Crystal record: La2YBiO4Te2 (Amm2)

La2YBiO4Te2 was derived from LaBiO2Te (I4mm) by replacing 50% of the Bi by Sb in an ordered pattern, then replacing Sb by Y.

PBEsol: plane-wave DFT (VASP), gave the structure
HSE06: hybrid DFT (VASP), at the PBEsol geometry
SevenNet-l3i5: machine-learned potential, relaxed for itself

Computing times, on virtual CPUs of a shared AMD EPYC server
Method | k-points | One run
PBEsol (VASP) | 4×5×5 | 3.5 min on 2 CPUs
r2SCAN (VASP) | 4×5×5 | 2.9 min on 6 CPUs
MS-PBEl (VASP) | 4×5×5 | 3.7 min on 4 CPUs
HSE06 (VASP) | 2×3×3 | 5 min on 16 CPUs
HSE12 (VASP) | 2×3×3 | 5.6 min on 16 CPUs
SevenNet-l3i5 | n/a | under 1 s on 1 CPU
One run is the wall time to compute the 10-atom cell from scratch, at fixed geometry with those k-points, plus any analysis of its bands, orbitals and charges, which differs between methods.

Spin-orbit coupling is left out of the properties listed below, though the crystal holds Bi and Te.

{"space_group": "Amm2 (No. 38)", "abc_angstrom": [5.677, 5.678, 12.655], "angles": [90, 90, 90], "sites": [["O", "8f", 0.2476, 0.2476, 0.3999], ["Te", "2b", 0.5, 0, 0.1571], ["Te", "2a", 0, 0, 0.6559], ["La", "2a", 0, 0, 0.9977], ["La", "2b", 0.5, 0, 0.4979], ["Y", "2a", 0, 0, 0.3181], ["Bi", "2b", 0.5, 0, 0.8083]]}

Property | PBEsol | HSE06 | SevenNet-l3i5
Band gap (eV) | 1.07 | 1.75 | n/a
Formation energy (eV/atom) | −2.525 | n/a | −2.467
Volume per atom (Å³) | 20.39 | n/a | 21.50
Bulk modulus (GPa) | 76 | n/a | 61
Harmonic-mean hole mass (m_e) | 0.64 | n/a | n/a
Shear modulus (GPa) | 35 | n/a | 23

In PBEsol the gap is indirect; the valence edge is mainly Te p. In Quantum ESPRESSO, PBEsol gives a harmonic-mean hole mass of 0.53 m_e.

At 0 K, PBEsol finds no imaginary vibration at the zone centre.